Crystal record: HfWZr2C4 (Pmmm)

This crystal was derived from HfWTi2C4 (Pmmm; itself made from HfZrC2 by substitution) by replacing Ti by Zr.

Method
We optimised the atoms and lattice with plane-wave r2SCAN in our DFT code, keeping the symmetry. For comparison we relaxed it with PBEsol (our DFT code) and the machine-learned potential PET-OMat-S.

Computing times, on virtual CPUs of a shared AMD EPYC server
Method | k-points | One run
r2SCAN (our DFT code) | 12×8×6 | 70 s on 1 CPU
r2SCAN (VASP) | 12×8×6 | not given
PBEsol (our DFT code) | 12×8×6 | 46 s on 1 CPU
r2SCAN+SOC (our DFT code) | 12×8×6 | 82 s on 2 CPUs
HSE06 (our DFT code) | 10×7×5 | 70 s on 4 CPUs
PET-OMat-S | n/a | under 1 s on 1 CPU
One run is the wall time to compute the 8-atom cell from scratch, at fixed geometry with those k-points, plus any analysis of its bands, orbitals and charges, which differs between methods.

The formation energy's elemental references include diamond-cubic C. The density of states is a broadened average over interpolated bands, and can be 20% or more from the value at the Fermi level itself.

Structure
The crystal is orthorhombic (Pmmm). Its primitive cell in extended XYZ format, in Å:
8
Lattice="3.2448 0 0 0 4.5796 0 0 0 6.5066" pbc="T T T"
C 0 2.29 0
C 1.622 0 1.558
C 0 2.29 3.253
C 1.622 0 4.948
Zr 1.622 2.29 1.608
Zr 1.622 2.29 4.899
Hf 0 0 3.253
W 0 0 0

Stability
At 0 K, PET-OMat-S finds it unstable, with imaginary vibration in a supercell of 32 atoms (down to 33i cm⁻¹).

Properties
Formation energy (eV/atom): r2SCAN gives −0.781, PBEsol gives −0.703, PET-OMat-S gives −0.692
Volume per atom (Å³): r2SCAN gives 12.09, PBEsol gives 11.82, PET-OMat-S gives 12.12
Bulk modulus (GPa): PBEsol gives 276, PET-OMat-S gives 250
Density of states at E_F (states/eV per atom): r2SCAN gives 0.31, PBEsol gives 0.32
Shear modulus (GPa): PBEsol gives 200, PET-OMat-S gives 177
Debye temperature from elasticity (K): PBEsol gives 634, PET-OMat-S gives 598
Highest phonon at Γ (cm⁻¹): PBEsol gives 676, PET-OMat-S gives 667

It has no band gap in r2SCAN, and the states at the Fermi level are mainly C p, W d and Zr d. It has none in HSE06 either.